Relaxed structures: Mg2YPd4Al

Films of Mg2YPd4Al with (11-20) faces were cut to different thicknesses. Each has the bulk's composition, and bare surfaces. Indices refer to the conventional cell of the ordered crystal (R-3m). The in-plane lattice was held at the bulk's, and all atoms relaxed.

The (11-20) surface of Mg2YPd4Al (R-3m), 4.5 Å film, relaxed in r2SCAN:
16
Lattice="8.0205 0.0245 0 -2.5921 7.4232 0 0 0 15.2622" pbc="T T F"
Y -1.296 3.712 6.273
Mg 1.413 1.776 6.384
Mg 4.015 5.672 6.384
Pd 4.043 2.662 6.605
Pd 1.385 4.786 6.605
Al 4.01 0.012 6.815
Pd 6.578 0.909 6.768
Pd -1.15 6.539 6.768
Al 2.714 3.724 8.448
Pd 0.146 2.827 8.495
Pd 5.282 4.621 8.495
Pd 2.681 1.074 8.657
Pd 2.747 6.374 8.657
Mg 5.311 1.96 8.878
Mg 0.117 5.488 8.878
Y 0 0 8.989

The (11-20) surface of Mg2YPd4Al (R-3m), 4.5 Å film, relaxed in PBEsol:
16
Lattice="7.9237 0 0 -2.5834 7.3983 0 0 0 15.2622" pbc="T T F"
Y -1.292 3.699 6.276
Mg 1.379 1.754 6.354
Mg 3.961 5.644 6.354
Pd 3.991 2.644 6.624
Pd 1.35 4.754 6.624
Al 3.962 0 6.783
Pd 6.491 0.898 6.782
Pd -1.15 6.5 6.782
Pd 0.141 2.801 8.48
Al 2.67 3.699 8.48
Pd 5.199 4.598 8.48
Pd 2.641 1.055 8.638
Pd 2.699 6.343 8.638
Mg 5.253 1.945 8.908
Mg 0.087 5.454 8.908
Y 0 0 8.986

The (11-20) surface of Mg2YPd4Al (R-3m), 6.8 Å film, relaxed in r2SCAN:
24
Lattice="8.0205 0.0245 0 -2.5921 7.4232 0 0 0 17.5243" pbc="T T F"
Mg 1.465 1.871 6.396
Y -1.296 3.712 6.373
Mg 3.964 5.577 6.396
Pd 6.462 0.86 6.544
Pd -1.034 6.587 6.544
Al 4.01 0.012 6.726
Pd 3.997 2.755 6.766
Pd 1.431 4.692 6.766
Y 0 0 8.762
Pd 2.746 1.018 8.762
Mg 5.418 1.839 8.762
Pd 0.192 2.874 8.762
Al 2.714 3.724 8.762
Pd 5.236 4.574 8.762
Mg 0.01 5.609 8.762
Pd 2.683 6.429 8.762
Al 4.01 0.012 10.798
Pd 3.997 2.755 10.759
Pd 1.431 4.692 10.759
Pd 6.462 0.86 10.981
Pd -1.034 6.587 10.981
Mg 1.465 1.871 11.128
Mg 3.964 5.577 11.128
Y -1.296 3.712 11.151

The (11-20) surface of Mg2YPd4Al (R-3m), 6.8 Å film, relaxed in PBEsol:
24
Lattice="7.9237 0 0 -2.5834 7.3983 0 0 0 17.5243" pbc="T T F"
Mg 1.409 1.845 6.38
Y -1.292 3.699 6.382
Mg 3.931 5.553 6.38
Pd 6.415 0.851 6.55
Pd -1.075 6.547 6.55
Al 3.962 0 6.724
Pd 3.939 2.727 6.774
Pd 1.401 4.672 6.774
Y 0 0 8.762
Pd 2.705 1.006 8.762
Mg 5.368 1.82 8.762
Pd 0.172 2.857 8.762
Al 2.67 3.699 8.762
Pd 5.169 4.541 8.762
Mg -0.027 5.578 8.762
Pd 2.636 6.392 8.762
Al 3.962 0 10.801
Pd 3.939 2.727 10.75
Pd 1.401 4.672 10.75
Pd 6.415 0.851 10.974
Pd -1.075 6.547 10.974
Mg 1.409 1.845 11.145
Y -1.292 3.699 11.143
Mg 3.931 5.553 11.145

The (11-20) surface of Mg2YPd4Al (R-3m), 9.0 Å film, relaxed in r2SCAN:
32
Lattice="8.0205 0.0245 0 -2.5921 7.4232 0 0 0 19.7865" pbc="T T F"
Y -1.296 3.712 6.336
Mg 1.499 1.849 6.396
Mg 3.929 5.599 6.396
Pd 6.441 0.884 6.549
Pd -1.013 6.563 6.549
Al 4.01 0.012 6.751
Pd 3.993 2.736 6.77
Pd 1.435 4.712 6.77
Y 0 0 8.713
Pd 0.241 2.88 8.678
Pd 5.188 4.568 8.678
Mg 5.378 1.827 8.792
Al 2.714 3.724 8.778
Mg 0.05 5.62 8.792
Pd 2.779 0.98 8.869
Pd 2.649 6.468 8.869
Pd 3.945 2.756 10.917
Pd 1.483 4.692 10.917
Al 4.01 0.012 11.009
Mg 1.346 1.909 10.994
Mg 4.082 5.539 10.994
Pd 6.484 0.856 11.108
Y -1.296 3.712 11.073
Pd -1.055 6.591 11.108
Pd 2.731 1 13.017
Al 2.714 3.724 13.035
Pd 2.697 6.448 13.017
Pd 0.283 2.852 13.238
Pd 5.145 4.596 13.238
Mg 5.225 1.887 13.391
Mg 0.203 5.56 13.391
Y 0 0 13.451

The (11-20) surface of Mg2YPd4Al (R-3m), 9.0 Å film, relaxed in PBEsol:
32
Lattice="7.9237 0 0 -2.5834 7.3983 0 0 0 19.7865" pbc="T T F"
Y -1.292 3.699 6.329
Mg 1.44 1.821 6.384
Mg 3.9 5.577 6.384
Pd 6.396 0.879 6.569
Pd -1.056 6.52 6.569
Al 3.962 0 6.753
Pd 3.934 2.709 6.786
Pd 1.406 4.689 6.786
Y 0 0 8.729
Pd 0.207 2.86 8.667
Pd 5.134 4.538 8.667
Mg 5.335 1.813 8.801
Al 2.67 3.699 8.788
Mg 0.006 5.585 8.801
Pd 2.741 0.97 8.868
Pd 2.599 6.428 8.868
Pd 3.891 2.729 10.919
Pd 1.45 4.669 10.919
Al 3.962 0 10.998
Mg 1.297 1.886 10.985
Mg 4.043 5.512 10.985
Pd 6.425 0.839 11.12
Y -1.292 3.699 11.057
Pd -1.085 6.559 11.12
Pd 2.698 0.99 13
Al 2.67 3.699 13.034
Pd 2.642 6.408 13
Pd 0.236 2.821 13.218
Pd 5.105 4.578 13.218
Mg 5.192 1.878 13.403
Mg 0.148 5.52 13.403
Y 0 0 13.458

The (11-20) surface of Mg2YPd4Al (R-3m), 11.3 Å film, relaxed in r2SCAN:
40
Lattice="8.0205 0.0245 0 -2.5921 7.4232 0 0 0 22.0487" pbc="T T F"
Y -1.296 3.712 6.348
Mg 1.504 1.849 6.376
Mg 3.924 5.599 6.376
Pd 6.412 0.888 6.539
Pd -0.983 6.56 6.539
Al 4.01 0.012 6.749
Pd 3.981 2.754 6.758
Pd 1.447 4.693 6.758
Y 0 0 8.678
Pd 0.268 2.877 8.69
Pd 5.161 4.571 8.69
Mg 5.341 1.837 8.793
Al 2.714 3.724 8.803
Mg 0.087 5.611 8.793
Pd 2.781 0.995 8.87
Pd 2.648 6.453 8.87
Al 4.01 0.012 11.024
Pd 6.45 0.826 11.024
Mg 1.383 1.912 11.024
Pd 3.936 2.787 11.024
Y -1.296 3.712 11.024
Pd 1.493 4.661 11.024
Mg 4.046 5.535 11.024
Pd -1.022 6.622 11.024
Pd 2.781 0.995 13.179
Al 2.714 3.724 13.246
Pd 2.648 6.453 13.179
Mg 5.341 1.837 13.255
Mg 0.087 5.611 13.255
Y 0 0 13.371
Pd 0.268 2.877 13.359
Pd 5.161 4.571 13.359
Al 4.01 0.012 15.3
Pd 3.981 2.754 15.29
Pd 1.447 4.693 15.29
Pd 6.412 0.888 15.51
Pd -0.983 6.56 15.51
Mg 1.504 1.849 15.673
Y -1.296 3.712 15.701
Mg 3.924 5.599 15.673

The (11-20) surface of Mg2YPd4Al (R-3m), 11.3 Å film, relaxed in PBEsol:
40
Lattice="7.9237 0 0 -2.5834 7.3983 0 0 0 22.0487" pbc="T T F"
Y -1.292 3.699 6.341
Mg 1.444 1.824 6.367
Mg 3.896 5.575 6.367
Pd 6.365 0.882 6.554
Pd -1.024 6.517 6.554
Al 3.962 0 6.759
Pd 3.921 2.729 6.782
Pd 1.42 4.669 6.782
Y 0 0 8.688
Pd 0.226 2.857 8.687
Pd 5.114 4.541 8.687
Mg 5.302 1.824 8.802
Al 2.67 3.699 8.819
Mg 0.039 5.574 8.802
Pd 2.741 0.985 8.876
Pd 2.599 6.414 8.876
Al 3.962 0 11.024
Pd 6.394 0.806 11.024
Mg 1.325 1.892 11.024
Pd 3.877 2.756 11.024
Y -1.292 3.699 11.024
Pd 1.463 4.642 11.024
Mg 4.016 5.506 11.024
Pd -1.054 6.593 11.024
Pd 2.741 0.985 13.172
Mg 5.302 1.824 13.247
Al 2.67 3.699 13.23
Mg 0.039 5.574 13.247
Pd 2.599 6.414 13.172
Y 0 0 13.361
Pd 0.226 2.857 13.362
Pd 5.114 4.541 13.362
Al 3.962 0 15.289
Pd 3.921 2.729 15.267
Pd 1.42 4.669 15.267
Pd 6.365 0.882 15.494
Pd -1.024 6.517 15.494
Mg 1.444 1.824 15.681
Y -1.292 3.699 15.708
Mg 3.896 5.575 15.681
